Relaxed structures: HfZrCN

Films of HfZrCN with (110) faces were cut to different thicknesses. Each has the bulk's composition, and bare surfaces. Indices refer to the conventional cell of the ordered crystal (P4/mmm). The in-plane lattice was held at the bulk's, and all atoms relaxed.

The (110) surface of HfZrCN (P4/mmm), 4.6 Å film, relaxed in PBEsol (VASP):
8
Lattice="4.5788 0 0 0 4.5826 0 0 0 15.2933" pbc="T T F"
C 2.289 2.291 6.455
N 0 0 6.561
Zr 2.289 0 6.569
Hf 0 2.291 6.598
Hf 0 0 8.695
N 0 2.291 8.732
Zr 2.289 2.291 8.725
C 2.289 0 8.838

The (110) surface of HfZrCN (P4/mmm), 6.9 Å film, relaxed in PBEsol (VASP):
12
Lattice="4.5788 0 0 0 4.5826 0 0 0 17.5866" pbc="T T F"
C 2.289 2.291 6.431
N 0 0 6.547
Zr 2.289 0 6.576
Hf 0 2.291 6.643
Hf 0 0 8.793
C 2.289 0 8.793
N 0 2.291 8.793
Zr 2.289 2.291 8.793
Hf 0 2.291 10.944
N 0 0 11.04
Zr 2.289 0 11.011
C 2.289 2.291 11.156

The (110) surface of HfZrCN (P4/mmm), 9.2 Å film, relaxed in PBEsol (VASP):
16
Lattice="4.5788 0 0 0 4.5826 0 0 0 19.8799" pbc="T T F"
C 2.289 2.291 6.43
N 0 0 6.57
Zr 2.289 0 6.573
Hf 0 2.291 6.635
C 2.289 0 8.737
N 0 2.291 8.739
Hf 0 0 8.836
Zr 2.289 2.291 8.83
Hf 0 2.291 11.044
N 0 0 11.141
Zr 2.289 0 11.05
C 2.289 2.291 11.143
Hf 0 0 13.245
N 0 2.291 13.31
Zr 2.289 2.291 13.307
C 2.289 0 13.45
